Relaxed structures: Li2NbOsS6

Hydrostatic pressure was applied to Li2NbOsS6. The atoms and the lattice relaxed at each pressure.

Li2NbOsS6 (R-3), at 2 GPa, relaxed in PBEsol (VASP):
{"group": "R-3", "cell": {"a": 6.044, "c": 15.751}, "sites": [["Li", "6c", 0, 0, 0.1837], ["Nb", "3a", 0, 0, 0], ["Os", "3b", 0, 0, 0.5], ["S", "18f", 0.0063, 0.6878, 0.5857]]}

Li2NbOsS6 (R-3), at 4 GPa, relaxed in PBEsol (VASP):
{"group": "R-3", "cell": {"a": 5.983, "c": 15.663}, "sites": [["Li", "6c", 0, 0, 0.1813], ["Nb", "3a", 0, 0, 0], ["Os", "3b", 0, 0, 0.5], ["S", "18f", 0.0005, 0.6836, 0.5864]]}

Li2NbOsS6 (R-3), at 6 GPa, relaxed in PBEsol (VASP):
{"group": "R-3", "cell": {"a": 5.929, "c": 15.582}, "sites": [["Li", "6c", 0, 0, 0.1792], ["Nb", "3a", 0, 0, 0], ["Os", "3b", 0, 0, 0.5], ["S", "18f", 0.0045, 0.3201, 0.4129]]}

Li2NbOsS6 (R-3), at 8 GPa, relaxed in PBEsol (VASP):
{"group": "R-3", "cell": {"a": 5.882, "c": 15.506}, "sites": [["Li", "6c", 0, 0, 0.1774], ["Nb", "3a", 0, 0, 0], ["Os", "3b", 0, 0, 0.5], ["S", "18f", 0.0088, 0.3234, 0.4124]]}
